Relaxed structures: Sc2NbB6

One point defect at a time was put into Sc2NbB6: B vacancy; Sc vacancy; Nb-on-Sc antisite. The perfect cell has 27 atoms. Its lattice was held, and the atoms relaxed.

A neutral B vacancy in Sc2NbB6 (P6/mmm), 27-atom cell, relaxed in r2SCAN (VASP):
26
Lattice="5.3979 0 3.44 -2.699 4.6747 3.44 -2.699 -4.6747 3.44" pbc="T T T"
Nb -0.012 0 0.029
B -0.911 -1.554 1.717
B -0.911 1.554 1.717
Sc -2.697 -1.557 3.439
Nb -0.042 0 3.435
Sc -2.697 1.557 3.439
Sc 0.009 -3.134 3.479
Sc 0.009 3.134 3.479
B 1.833 -3.122 5.149
B 1.777 0 5.132
B 1.833 3.122 5.149
B -1.881 -3.05 5.17
B -0.901 -1.557 5.17
B 0.889 -1.546 5.155
B -3.615 0 5.187
B -1.782 0 5.158
B 3.603 0 5.151
B 0.889 1.546 5.155
B -0.901 1.557 5.17
B -1.881 3.05 5.17
Sc -0.003 -3.136 6.841
Sc -0.003 3.136 6.841
Nb 0.021 0 6.859
B 0.896 -1.551 8.598
B -1.603 0 8.614
B 0.896 1.551 8.598

A neutral B vacancy in Sc2NbB6 (P6/mmm), 27-atom cell, relaxed in PBEsol (VASP):
26
Lattice="5.3754 0 3.3944 -2.6877 4.6553 3.3944 -2.6877 -4.6553 3.3944" pbc="T T T"
Nb -0.011 0 0.025
B -0.908 -1.544 1.695
B -0.908 1.544 1.695
Sc 0.009 -3.119 3.429
Sc -2.687 -1.551 3.393
Nb -0.039 0 3.391
Sc -2.687 1.551 3.393
Sc 0.009 3.119 3.429
B 1.821 -3.106 5.081
B -1.868 -3.043 5.101
B -0.896 -1.552 5.101
B 0.887 -1.54 5.086
B -3.598 0 5.115
B -1.776 0 5.089
B 1.772 0 5.066
B 3.587 0 5.084
B 0.887 1.54 5.086
B -0.896 1.552 5.101
B -1.868 3.043 5.101
B 1.821 3.106 5.081
Sc -0.001 -3.121 6.754
Nb 0.02 0 6.771
Sc -0.001 3.121 6.754
B 0.893 -1.545 8.485
B -1.61 0 8.498
B 0.893 1.545 8.485

A neutral Sc vacancy in Sc2NbB6 (P6/mmm), 27-atom cell, relaxed in r2SCAN (VASP):
{"group": "R32", "cell": {"a": 9.349, "c": 10.32}, "sites": [["B", "18f", 0.1086, 0.8857, 0.8329], ["B", "18f", 0.1091, 0.556, 0.1662], ["B", "18f", 0.1093, 0.8873, 0.1685], ["Nb", "9d", 0, 0.6672, 0], ["Sc", "6c", 0, 0, 0.332], ["Sc", "9d", 0, 0.3294, 0]]}

A neutral Sc vacancy in Sc2NbB6 (P6/mmm), 27-atom cell, relaxed in PBEsol (VASP):
{"group": "R32", "cell": {"a": 9.311, "c": 10.183}, "sites": [["B", "18f", 0.109, 0.8861, 0.833], ["B", "18f", 0.1092, 0.5559, 0.1663], ["B", "18f", 0.1096, 0.8877, 0.1684], ["Nb", "9d", 0, 0.6671, 0], ["Sc", "6c", 0, 0, 0.3321], ["Sc", "9d", 0, 0.3301, 0]]}

A neutral Nb-on-Sc antisite in Sc2NbB6 (P6/mmm), 27-atom cell, relaxed in r2SCAN (VASP):
{"group": "R32", "cell": {"a": 9.349, "c": 10.32}, "sites": [["B", "18f", 0.1102, 0.5562, 0.1667], ["B", "18f", 0.1104, 0.8881, 0.8332], ["B", "18f", 0.1105, 0.8882, 0.1666], ["Nb", "3a", 0, 0, 0], ["Nb", "9d", 0, 0.6667, 0], ["Sc", "6c", 0, 0, 0.3331], ["Sc", "9d", 0, 0.3332, 0]]}

A neutral Nb-on-Sc antisite in Sc2NbB6 (P6/mmm), 27-atom cell, relaxed in PBEsol (VASP):
{"group": "R32", "cell": {"a": 9.311, "c": 10.183}, "sites": [["B", "18f", 0.1104, 0.5562, 0.1668], ["B", "18f", 0.1105, 0.8882, 0.8333], ["B", "18f", 0.1106, 0.8883, 0.1666], ["Nb", "3a", 0, 0, 0], ["Nb", "9d", 0, 0.6665, 0], ["Sc", "6c", 0, 0, 0.333], ["Sc", "9d", 0, 0.3334, 0]]}
